Computed properties of Ga9In3N2 (P-3m1)

Ga9In3N2 was built from Sc9In3N2 (P-3m1) by replacing Sc by Ga.

Structure relaxed by r2SCAN in our DFT code. Relaxed separately: the hybrid HSE06 (our DFT code), PBEsol (our DFT code) and the hybrid HISS (our DFT code).

Computing times, on virtual CPUs of a shared Intel Xeon server
Method | k-points | One run
r2SCAN (our DFT code) | 6×6×4 | 1.9 min on 2 CPUs
r2SCAN (VASP) | 6×6×4 | not given
PBEsol (our DFT code) | 6×6×4 | 3.3 min on 1 CPU
r2SCAN (our DFT code, second run) | 6×6×4 | 3.2 min on 1 CPU
HISS (our DFT code) | 6×6×4 | 1.9 min on 16 CPUs
HSE06 (our DFT code) | 6×6×4 | 1.9 min on 16 CPUs
One run is the wall time to compute the 14-atom cell from scratch, at fixed geometry with those k-points, plus any analysis of its bands, orbitals and charges, which differs between methods.

An atom moved by 1.8 Å as the cell relaxed, so its bonds may not be those that it was built with. A machine-learned potential finds that this structure, once disturbed, distorts and gains at least 42 meV per atom. HSE06 tends to make a metal's bands too wide and its moments too large, so a GGA is often nearer to measurement. HISS tends to make a metal's bands too wide and its moments too large, so a GGA is often nearer to measurement. HISS is a doubly range-separated hybrid on PBE, with exact exchange only at middle range. The density of states is a broadened average over interpolated bands, and can be 20% or more from the value at the Fermi level itself.

Trigonal, P-3m1 (No. 164), with a = 6.313 Å, c = 7.365 Å
N 2d (1/3, 2/3, 0.411)
Ga 3e (0, 1/2, 0), 6i (0.1624, 0.3248, 0.327)
In 1a (0, 0, 0), 2d (2/3, 1/3, 0.294)

At 0 K, PBEsol finds a vibration that is very soft or unstable. In r2SCAN it is unstable against its elements.

Formation energy (eV/atom): r2SCAN gives 0.194, HSE06 gives 0.207, PBEsol gives 0.136
Volume per atom (Å³): r2SCAN gives 18.16, HSE06 gives 18.62, PBEsol gives 17.75, HISS gives 18.30
Density of states within 0.4 eV of E_F (states/eV per atom): r2SCAN gives 0.36, HSE06 gives 0.34, PBEsol gives 0.42, HISS gives 0.31

It has no band gap in r2SCAN. It has none in HISS or HSE06 either. The machine-learned potential PET-MAD-S 1.6 has no result, as it relaxes the crystal to another structure.